Relaxed structures: ZnAl

One point defect at a time was put into ZnAl: Al vacancy; Zn-on-Al antisite; Zn vacancy. The perfect cell has 32 atoms. Its lattice was held, and the atoms relaxed.

ZnAl (P4/nmm), relaxed in r2SCAN+rVV10:
{"group": "P4/nmm", "origin": 2, "cell": {"a": 2.796, "c": 7.693}, "sites": [["Al", "2c", 0.25, 0.25, 0.3688], ["Zn", "2c", 0.25, 0.25, 0.8811]]}

A neutral Al vacancy in ZnAl (P4/nmm), 32-atom cell, relaxed in r2SCAN:
{"group": "I4mm", "cell": {"a": 7.93, "c": 15.44}, "sites": [["Al", "2a", 0, 0, 0.6927], ["Al", "4b", 0, 0.5, 0.1924], ["Al", "8c", 0.2441, 0.2441, 0.1917], ["Al", "8d", 0, 0.2477, 0.0599], ["Al", "8d", 0, 0.2489, 0.5596], ["Zn", "2a", 0, 0, 0.433], ["Zn", "2a", 0, 0, 0.9343], ["Zn", "4b", 0, 0.5, 0.4339], ["Zn", "8c", 0.2495, 0.2495, 0.4338], ["Zn", "8d", 0, 0.2429, 0.3134], ["Zn", "8d", 0, 0.2499, 0.8154]]}

A neutral Al vacancy in ZnAl (P4/nmm), 32-atom cell, relaxed in PBEsol:
{"group": "I4mm", "cell": {"a": 7.934, "c": 15.43}, "sites": [["Al", "2a", 0, 0, 0.6932], ["Al", "4b", 0, 0.5, 0.1933], ["Al", "8c", 0.2422, 0.2422, 0.1924], ["Al", "8d", 0, 0.2471, 0.0592], ["Al", "8d", 0, 0.2492, 0.5592], ["Zn", "2a", 0, 0, 0.4334], ["Zn", "2a", 0, 0, 0.9333], ["Zn", "4b", 0, 0.5, 0.4329], ["Zn", "8c", 0.2494, 0.2494, 0.4331], ["Zn", "8d", 0, 0.242, 0.3143], ["Zn", "8d", 0, 0.2497, 0.8157]]}

A neutral Al vacancy in ZnAl (P4/nmm), 32-atom cell, relaxed in r2SCAN+rVV10:
{"group": "I4mm", "cell": {"a": 7.908, "c": 15.387}, "sites": [["Al", "2a", 0, 0, 0.6929], ["Al", "4b", 0, 0.5, 0.1926], ["Al", "8c", 0.2437, 0.2437, 0.192], ["Al", "8d", 0, 0.2476, 0.0596], ["Al", "8d", 0, 0.2489, 0.5595], ["Zn", "2a", 0, 0, 0.4331], ["Zn", "2a", 0, 0, 0.9338], ["Zn", "4b", 0, 0.5, 0.4335], ["Zn", "8c", 0.2495, 0.2495, 0.4335], ["Zn", "8d", 0, 0.2428, 0.3137], ["Zn", "8d", 0, 0.25, 0.8156]]}

A neutral Zn-on-Al antisite in ZnAl (P4/nmm), 32-atom cell, relaxed in r2SCAN:
{"group": "I4mm", "cell": {"a": 7.93, "c": 15.44}, "sites": [["Al", "2a", 0, 0, 0.6911], ["Al", "4b", 0, 0.5, 0.191], ["Al", "8c", 0.2489, 0.2489, 0.1907], ["Al", "8d", 0, 0.25, 0.0594], ["Al", "8d", 0, 0.25, 0.5598], ["Zn", "2a", 0, 0, 0.1891], ["Zn", "2a", 0, 0, 0.4354], ["Zn", "2a", 0, 0, 0.9338], ["Zn", "4b", 0, 0.5, 0.4346], ["Zn", "8c", 0.2497, 0.2497, 0.4344], ["Zn", "8d", 0, 0.2486, 0.3153], ["Zn", "8d", 0, 0.2503, 0.8152]]}

A neutral Zn-on-Al antisite in ZnAl (P4/nmm), 32-atom cell, relaxed in PBEsol:
{"group": "I4mm", "cell": {"a": 7.934, "c": 15.43}, "sites": [["Al", "2a", 0, 0, 0.6918], ["Al", "4b", 0, 0.5, 0.1917], ["Al", "8c", 0.2485, 0.2485, 0.1915], ["Al", "8d", 0, 0.2497, 0.0587], ["Al", "8d", 0, 0.2499, 0.5591], ["Zn", "2a", 0, 0, 0.1904], ["Zn", "2a", 0, 0, 0.4348], ["Zn", "2a", 0, 0, 0.9331], ["Zn", "4b", 0, 0.5, 0.4338], ["Zn", "8c", 0.2497, 0.2497, 0.4337], ["Zn", "8d", 0, 0.2483, 0.3159], ["Zn", "8d", 0, 0.2502, 0.8158]]}

A neutral Zn-on-Al antisite in ZnAl (P4/nmm), 32-atom cell, relaxed in r2SCAN+rVV10:
{"group": "I4mm", "cell": {"a": 7.908, "c": 15.387}, "sites": [["Al", "2a", 0, 0, 0.6914], ["Al", "4b", 0, 0.5, 0.1912], ["Al", "8c", 0.2488, 0.2488, 0.191], ["Al", "8d", 0, 0.2499, 0.0592], ["Al", "8d", 0, 0.2501, 0.5596], ["Zn", "2a", 0, 0, 0.1894], ["Zn", "2a", 0, 0, 0.4352], ["Zn", "2a", 0, 0, 0.9334], ["Zn", "4b", 0, 0.5, 0.4343], ["Zn", "8c", 0.2497, 0.2497, 0.4341], ["Zn", "8d", 0, 0.2485, 0.3155], ["Zn", "8d", 0, 0.2503, 0.8154]]}

A neutral Zn vacancy in ZnAl (P4/nmm), 32-atom cell, relaxed in r2SCAN:
{"group": "I4mm", "cell": {"a": 7.93, "c": 15.44}, "sites": [["Al", "2a", 0, 0, 0.1887], ["Al", "2a", 0, 0, 0.6945], ["Al", "4b", 0, 0.5, 0.1906], ["Al", "8c", 0.2497, 0.2497, 0.1913], ["Al", "8d", 0, 0.2478, 0.056], ["Al", "8d", 0, 0.2483, 0.5591], ["Zn", "2a", 0, 0, 0.4346], ["Zn", "4b", 0, 0.5, 0.4337], ["Zn", "8c", 0.2475, 0.2475, 0.9344], ["Zn", "8d", 0, 0.2456, 0.8182], ["Zn", "8d", 0, 0.2486, 0.3161]]}

A neutral Zn vacancy in ZnAl (P4/nmm), 32-atom cell, relaxed in PBEsol:
{"group": "I4mm", "cell": {"a": 7.934, "c": 15.43}, "sites": [["Al", "2a", 0, 0, 0.1895], ["Al", "2a", 0, 0, 0.6946], ["Al", "4b", 0, 0.5, 0.1917], ["Al", "8c", 0.2497, 0.2497, 0.1921], ["Al", "8d", 0, 0.2471, 0.0546], ["Al", "8d", 0, 0.2488, 0.5583], ["Zn", "2a", 0, 0, 0.4339], ["Zn", "4b", 0, 0.5, 0.4327], ["Zn", "8c", 0.2482, 0.2482, 0.9336], ["Zn", "8d", 0, 0.2435, 0.8195], ["Zn", "8d", 0, 0.2487, 0.3167]]}

A neutral Zn vacancy in ZnAl (P4/nmm), 32-atom cell, relaxed in r2SCAN+rVV10:
{"group": "I4mm", "cell": {"a": 7.908, "c": 15.387}, "sites": [["Al", "2a", 0, 0, 0.1889], ["Al", "2a", 0, 0, 0.6946], ["Al", "4b", 0, 0.5, 0.191], ["Al", "8c", 0.2497, 0.2497, 0.1915], ["Al", "8d", 0, 0.2476, 0.0555], ["Al", "8d", 0, 0.2484, 0.5588], ["Zn", "2a", 0, 0, 0.4343], ["Zn", "4b", 0, 0.5, 0.4333], ["Zn", "8c", 0.2478, 0.2478, 0.9341], ["Zn", "8d", 0, 0.245, 0.8187], ["Zn", "8d", 0, 0.2486, 0.3164]]}
